Relaxed structures: MgRhZn

Biaxial strain was applied to MgRhZn in the (100) plane. Positive strain is tensile. Indices refer to the conventional cell of the ordered crystal (Amm2). The atoms and the rest of the lattice relaxed, so that the only stress is the imposed one.

MgRhZn (Amm2), relaxed in PBEsol:
{"group": "Amm2", "cell": {"a": 4.263, "b": 3.068, "c": 13.242}, "sites": [["Mg", "2a", 0, 0, 0.9998], ["Mg", "2b", 0.5, 0, 0.8004], ["Rh", "2a", 0, 0, 0.6681], ["Rh", "2b", 0.5, 0, 0.4653], ["Zn", "2a", 0, 0, 0.329], ["Zn", "2b", 0.5, 0, 0.1264]]}

MgRhZn (Amm2), relaxed in HSE06:
{"group": "Amm2", "cell": {"a": 4.279, "b": 3.111, "c": 13.265}, "sites": [["Mg", "2a", 0, 0, 0], ["Mg", "2b", 0.5, 0, 0.8019], ["Rh", "2a", 0, 0, 0.6675], ["Rh", "2b", 0.5, 0, 0.4653], ["Zn", "2a", 0, 0, 0.3273], ["Zn", "2b", 0.5, 0, 0.1271]]}

MgRhZn (Amm2), +1% biaxial strain in the (100) plane, relaxed in r2SCAN:
{"group": "Amm2", "cell": {"a": 4.238, "b": 3.125, "c": 13.382}, "sites": [["Mg", "2a", 0, 0, 0.9992], ["Mg", "2b", 0.5, 0, 0.8014], ["Rh", "2a", 0, 0, 0.6677], ["Rh", "2b", 0.5, 0, 0.4656], ["Zn", "2a", 0, 0, 0.3281], ["Zn", "2b", 0.5, 0, 0.127]]}

MgRhZn (Amm2), +1% biaxial strain in the (100) plane, relaxed in PBEsol:
{"group": "Amm2", "cell": {"a": 4.234, "b": 3.098, "c": 13.375}, "sites": [["Mg", "2a", 0, 0, 0.0001], ["Mg", "2b", 0.5, 0, 0.1995], ["Rh", "2a", 0, 0, 0.3317], ["Rh", "2b", 0.5, 0, 0.535], ["Zn", "2a", 0, 0, 0.6711], ["Zn", "2b", 0.5, 0, 0.8736]]}

MgRhZn (Amm2), +1% biaxial strain in the (100) plane, relaxed in HSE06:
{"group": "Amm2", "cell": {"a": 4.252, "b": 3.143, "c": 13.396}, "sites": [["Mg", "2a", 0, 0, 0], ["Mg", "2b", 0.5, 0, 0.1981], ["Rh", "2a", 0, 0, 0.3322], ["Rh", "2b", 0.5, 0, 0.5351], ["Zn", "2a", 0, 0, 0.6728], ["Zn", "2b", 0.5, 0, 0.8729]]}

MgRhZn (Amm2), +2% biaxial strain in the (100) plane, relaxed in r2SCAN:
{"group": "Amm2", "cell": {"a": 4.208, "b": 3.156, "c": 13.514}, "sites": [["Mg", "2a", 0, 0, 0.0007], ["Mg", "2b", 0.5, 0, 0.1986], ["Rh", "2a", 0, 0, 0.332], ["Rh", "2b", 0.5, 0, 0.5349], ["Zn", "2a", 0, 0, 0.6718], ["Zn", "2b", 0.5, 0, 0.873]]}

MgRhZn (Amm2), +2% biaxial strain in the (100) plane, relaxed in PBEsol:
{"group": "Amm2", "cell": {"a": 4.204, "b": 3.129, "c": 13.507}, "sites": [["Mg", "2a", 0, 0, 0], ["Mg", "2b", 0.5, 0, 0.1995], ["Rh", "2a", 0, 0, 0.3314], ["Rh", "2b", 0.5, 0, 0.5354], ["Zn", "2a", 0, 0, 0.671], ["Zn", "2b", 0.5, 0, 0.8737]]}

MgRhZn (Amm2), +2% biaxial strain in the (100) plane, relaxed in HSE06:
{"group": "Amm2", "cell": {"a": 4.221, "b": 3.174, "c": 13.529}, "sites": [["Mg", "2a", 0, 0, 0], ["Mg", "2b", 0.5, 0, 0.802], ["Rh", "2a", 0, 0, 0.6681], ["Rh", "2b", 0.5, 0, 0.4645], ["Zn", "2a", 0, 0, 0.3272], ["Zn", "2b", 0.5, 0, 0.1272]]}

MgRhZn (Amm2), +3% biaxial strain in the (100) plane, relaxed in r2SCAN:
{"group": "Amm2", "cell": {"a": 4.175, "b": 3.187, "c": 13.647}, "sites": [["Mg", "2a", 0, 0, 0.9994], ["Mg", "2b", 0.5, 0, 0.8013], ["Rh", "2a", 0, 0, 0.6683], ["Rh", "2b", 0.5, 0, 0.4645], ["Zn", "2a", 0, 0, 0.3285], ["Zn", "2b", 0.5, 0, 0.1271]]}

MgRhZn (Amm2), +3% biaxial strain in the (100) plane, relaxed in PBEsol:
{"group": "Amm2", "cell": {"a": 4.173, "b": 3.16, "c": 13.64}, "sites": [["Mg", "2a", 0, 0, 0.0001], ["Mg", "2b", 0.5, 0, 0.8004], ["Rh", "2a", 0, 0, 0.6688], ["Rh", "2b", 0.5, 0, 0.464], ["Zn", "2a", 0, 0, 0.3292], ["Zn", "2b", 0.5, 0, 0.1264]]}

MgRhZn (Amm2), +3% biaxial strain in the (100) plane, relaxed in HSE06:
{"group": "Amm2", "cell": {"a": 4.187, "b": 3.205, "c": 13.661}, "sites": [["Mg", "2a", 0, 0, 0.9999], ["Mg", "2b", 0.5, 0, 0.8019], ["Rh", "2a", 0, 0, 0.6684], ["Rh", "2b", 0.5, 0, 0.4639], ["Zn", "2a", 0, 0, 0.3273], ["Zn", "2b", 0.5, 0, 0.1275]]}

MgRhZn (Amm2), +3% biaxial strain in the (100) plane, other dimensions held, relaxed in r2SCAN:
{"group": "Amm2", "cell": {"a": 4.268, "b": 3.187, "c": 13.647}, "sites": [["Mg", "2a", 0, 0, 0.9996], ["Mg", "2b", 0.5, 0, 0.8018], ["Rh", "2a", 0, 0, 0.6688], ["Rh", "2b", 0.5, 0, 0.465], ["Zn", "2a", 0, 0, 0.3276], ["Zn", "2b", 0.5, 0, 0.1262]]}

MgRhZn (Amm2), +3% biaxial strain in the (100) plane, other dimensions held, relaxed in PBEsol:
{"group": "Amm2", "cell": {"a": 4.263, "b": 3.16, "c": 13.64}, "sites": [["Mg", "2a", 0, 0, 0.0003], ["Mg", "2b", 0.5, 0, 0.8008], ["Rh", "2a", 0, 0, 0.6693], ["Rh", "2b", 0.5, 0, 0.4645], ["Zn", "2a", 0, 0, 0.3284], ["Zn", "2b", 0.5, 0, 0.1256]]}

MgRhZn (Amm2), +3% biaxial strain in the (100) plane, other dimensions held, relaxed in HSE06:
{"group": "Amm2", "cell": {"a": 4.279, "b": 3.205, "c": 13.661}, "sites": [["Mg", "2a", 0, 0, 0.0003], ["Mg", "2b", 0.5, 0, 0.8025], ["Rh", "2a", 0, 0, 0.6688], ["Rh", "2b", 0.5, 0, 0.4644], ["Zn", "2a", 0, 0, 0.3265], ["Zn", "2b", 0.5, 0, 0.1265]]}
